Trigonal Ge4SnSe2Te3 from first principles

Ge4SnSe2Te3 was derived from Pb4SnSe2Te3 (R3m; itself made from Pb4SnTe5 by substitution) by replacing Pb by Ge.

r2SCAN: meta-GGA DFT (VASP), gave the structure
HSE06: hybrid DFT (VASP), at the r2SCAN geometry
PBEsol: plane-wave DFT (VASP), relaxed for itself
PET-OMAD-S: machine-learned potential, relaxed for itself

Computing times, on virtual CPUs of a shared AMD EPYC server
Method | k-points | One run
r2SCAN (VASP) | 9×9×9 | 4.5 min on 8 CPUs
PBEsol (VASP) | 9×9×9 | 3.8 min on 4 CPUs
HSE06 (VASP) | 5×5×5 | 89 min on 16 CPUs
PET-OMAD-S | n/a | under 1 s on 1 CPU
One run is the wall time to compute the 10-atom cell from scratch, at fixed geometry with those k-points, plus any analysis of its bands, orbitals and charges, which differs between methods.

Spin-orbit coupling is left out of the properties listed below, though the crystal holds Te.

Trigonal, R3m (No. 160, hexagonal axes), with a = 4.139 Å, c = 54.613 Å
Se 3a (0, 0, 0.5064), 3a (0, 0, 0.9004)
Sn 3a (0, 0, 0.9945)
Te 3a (0, 0, 0.7071), 3a (0, 0, 0.1078), 3a (0, 0, 0.2959)
Ge 3a (0, 0, 0.5896), 3a (0, 0, 0.1958), 3a (0, 0, 0.8017), 3a (0, 0, 0.4008)

Sn has 6 Te at 2.96 to 3.46 Å.

Property | Method and value
Band gap (eV) | r2SCAN gives 0.31, HSE06 gives 0.42, PBEsol gives 0.20
Formation energy (eV/atom) | r2SCAN gives −0.105, PBEsol gives −0.172, PET-OMAD-S gives −0.177
Volume per atom (Å³) | r2SCAN gives 27.01, PBEsol gives 25.17, PET-OMAD-S gives 25.14
Harmonic-mean electron mass (m_e) | r2SCAN gives 0.264
Harmonic-mean hole mass (m_e) | r2SCAN gives 0.44

In r2SCAN the gap is indirect.

At 0 K, PET-OMAD-S finds it unstable against strain.